Relaxed structures: Pt2GeSi

In Pt2GeSi, one Ge atom in 8 was replaced by Al or Ga. All runs used one cell of 32 atoms, in which the atoms and the lattice relaxed.

Al substituting for Ge in Pt2GeSi (Pmn21), 1 in 8, relaxed in PBEsol (VASP):
32
Lattice="0 5.6896 6.0071 0 -5.6953 6.0126 7.2368 -5.6924 0.0027" pbc="T T T"
Ge 3.627 -3.222 0.506
Pt 1.816 -1.366 1.152
Pt 5.424 -4.325 1.855
Si 0 -0.366 2.472
Ge 1.802 -2.472 3.522
Ge 5.426 -2.47 3.507
Pt 3.619 -4.331 4.17
Pt 0 1.371 4.159
Pt 3.617 -7.054 4.865
Pt 0 -1.362 4.865
Pt 3.619 -1.362 4.863
Pt 0 4.322 4.855
Si 1.79 -5.28 5.518
Si 5.434 -5.319 5.495
Si 1.803 0.373 5.493
Si 5.447 0.412 5.515
Al 0 -3.241 6.519
Ge 3.61 -3.225 6.516
Ge 0 2.469 6.526
Pt 5.444 -7.072 7.159
Pt 1.792 -1.38 7.157
Pt 5.421 -1.369 7.162
Pt 1.813 -4.328 7.865
Pt 5.417 -4.341 7.864
Pt 1.82 1.351 7.861
Si 3.628 -6.095 8.512
Si 0 -0.399 8.493
Si 3.608 -0.402 8.509
Ge 1.81 -2.473 9.516
Ge 5.435 -2.475 9.532
Pt 3.618 -4.334 10.18
Pt 0 1.364 10.164

Ga substituting for Ge in Pt2GeSi (Pmn21), 1 in 8, relaxed in PBEsol (VASP):
32
Lattice="0 5.7074 6.0106 0 -5.711 6.0141 7.2183 -5.7092 0.0017" pbc="T T T"
Ge 3.63 -3.23 0.506
Pt 1.806 -1.38 1.153
Pt 5.408 -4.363 1.868
Si 0 -0.378 2.487
Ge 1.794 -2.483 3.525
Ge 5.41 -2.482 3.497
Pt 3.602 -4.346 4.172
Pt 0 1.381 4.162
Pt 3.607 -7.075 4.863
Pt 3.612 -1.366 4.861
Pt 0 -1.345 4.854
Pt 0 4.333 4.853
Si 1.783 -5.307 5.521
Si 5.413 -5.326 5.498
Si 1.805 0.383 5.496
Si 5.436 0.402 5.519
Ga 0 -3.222 6.526
Ge 3.588 -3.232 6.519
Ge 0 2.476 6.519
Pt 5.415 -7.072 7.168
Pt 1.804 -1.363 7.166
Pt 5.413 -1.382 7.165
Pt 1.811 -4.365 7.88
Pt 5.404 -4.34 7.862
Pt 1.814 1.369 7.861
Si 3.61 -6.105 8.514
Si 0 -0.394 8.496
Si 3.608 -0.396 8.512
Ge 1.808 -2.484 9.51
Ge 5.424 -2.485 9.538
Pt 3.617 -4.347 10.184
Pt 0 1.354 10.159
